Crystal record: Li2PbSnCl6 (R3)

Li2PbSnCl6 was derived from Na2CdSnCl6 (R3) by replacing Cd by Pb, then replacing Na by Li.

Method
Structure relaxed by r2SCAN in our DFT code. Also run on that structure: the hybrid HSE06 (VASP). Relaxed separately: PBEsol (our DFT code).

Computing times, on virtual CPUs of a shared AMD EPYC server
Method | k-points | One run
r2SCAN (our DFT code) | 5×5×5 | 52 s on 1 CPU
PBEsol (our DFT code) | 5×5×5 | 34 s on 1 CPU
HSE06 (VASP) | 3×3×3 | not given
HISS (our DFT code) | 3×3×3 | 58 s on 1 CPU
One run is the wall time to compute the 10-atom cell from scratch, at fixed geometry with those k-points, plus any analysis of its bands, orbitals and charges, which differs between methods.

Spin-orbit coupling is left out of the properties listed below, though the crystal holds Pb.

Properties
Property | r2SCAN | HSE06 | PBEsol
Band gap (eV) | 3.93 | 4.49 | 3.44
Formation energy (eV/atom) | −1.573 | n/a | −1.418
Volume per atom (Å³) | 24.79 | n/a | 23.86
Mean static permittivity | 17.0 | n/a | 17.8
Bulk modulus (GPa) | n/a | n/a | 20
Harmonic-mean electron mass (m_e) | 1.187 | n/a | 1.504

In r2SCAN the gap is indirect; the valence edge is mainly Cl p and Sn s; the conduction edge is mainly Pb p and Sn p. Local-orbital LDA in the program SIESTA disagrees on the volume per atom, giving 22.02 Å³. HLE17 in the program VASP has no result, as it failed a test of convergence.

Stability
At 0 K, r2SCAN finds no imaginary vibration at the zone centre.

Structure
The crystal is trigonal (R3). Its primitive cell in extended XYZ format, in Å:
10
Lattice="3.4747 2.0061 5.9281 -3.4747 2.0061 5.9281 0 -4.0123 5.9281" pbc="T T T"
Li 0 0 0.053
Li 0 0 8.798
Cl -0.607 2.092 10.081
Cl 2.115 -0.52 10.081
Cl -1.508 -1.571 10.081
Cl 0.609 -1.947 7.154
Cl -1.991 0.446 7.154
Cl 1.382 1.501 7.154
Pb 0 0 5.249
Sn 0 0 14.236

Li has 6 Cl at 2.45 to 2.72 Å; Sn has 6 Cl at 2.68 to 3.09 Å; Pb has 6 Cl at 2.79 to 3.07 Å.